SnPtS2Se2 (P-6m2)

This crystal was modelled from TiMoS2Se2 (P-6m2; itself made from MoS2 by substitution) by replacing Ti by Sn, then replacing Mo by Pt.

The geometry is from r2SCAN+rVV10 (our DFT code, 500 eV cutoff) under symmetry constraints. Single-point runs followed with the hybrid HSE06 (our DFT code). Values from rVV10 (our DFT code) and optB86b-vdW (VASP) follow a separate relaxation.

Computing times, on virtual CPUs of a shared AMD EPYC server
Method | k-points | One run
r2SCAN+rVV10 (our DFT code) | 11×11×3 | 45 s on 1 CPU
r2SCAN+rVV10 (VASP) | 11×11×3 | not given
rVV10 (our DFT code) | 11×11×3 | 32 s on 1 CPU
optB86b-vdW (VASP) | 11×11×3 | not given
r2SCAN+rVV10 (VASP, second run) | 11×11×3 | not given
SCAN+rVV10 (VASP) | 11×11×3 | not given
HSE06 (our DFT code) | 10×10×3 | 88 s on 4 CPUs
One run is the wall time to compute the 6-atom cell from scratch, at fixed geometry with those k-points, plus any analysis of its bands, orbitals and charges, which differs between methods.

A machine-learned potential finds that this structure, once disturbed, distorts and gains at least 183 meV per atom. The formation energy's elemental references include the S8 molecule. HSE06 tends to make a metal's bands too wide and its moments too large, so a GGA is often nearer to measurement. The density of states is a broadened average over interpolated bands, and can be 20% or more from the value at the Fermi level itself.

The crystal is hexagonal (P-6m2). Its primitive cell in POSCAR format:
SnPtS2Se2
1.0
3.6338 0 0
-1.8169 3.1469 0
0 0 11.4835
S Sn Se Pt
2 1 2 1
Direct
0.3333 0.6667 0.1405
0.3333 0.6667 0.8595
0.6667 0.3333 0
0.6667 0.3333 0.3755
0.6667 0.3333 0.6245
0.3333 0.6667 0.5

At 0 K, r2SCAN+rVV10 finds it unstable, with imaginary vibration at the zone centre (down to 57i cm⁻¹), though optB86b-vdW finds no imaginary vibration at the zone centre.

Property | r2SCAN+rVV10 | HSE06 | rVV10 | optB86b-vdW
Formation energy (eV/atom) | −0.125 | n/a | −0.101 | n/a
Volume per atom (Å³) | 21.89 | n/a | 22.74 | 21.67
Bulk modulus (GPa) | n/a | n/a | n/a | 49
Density of states at E_F (states/eV per atom) | 0.46 | 0.31 | 0.47 | 0.46
Shear modulus (GPa) | n/a | n/a | n/a | 12
Highest phonon at Γ (cm⁻¹) | 324 | n/a | 277 | 291

It has no band gap in r2SCAN+rVV10. It has none in HSE06 either.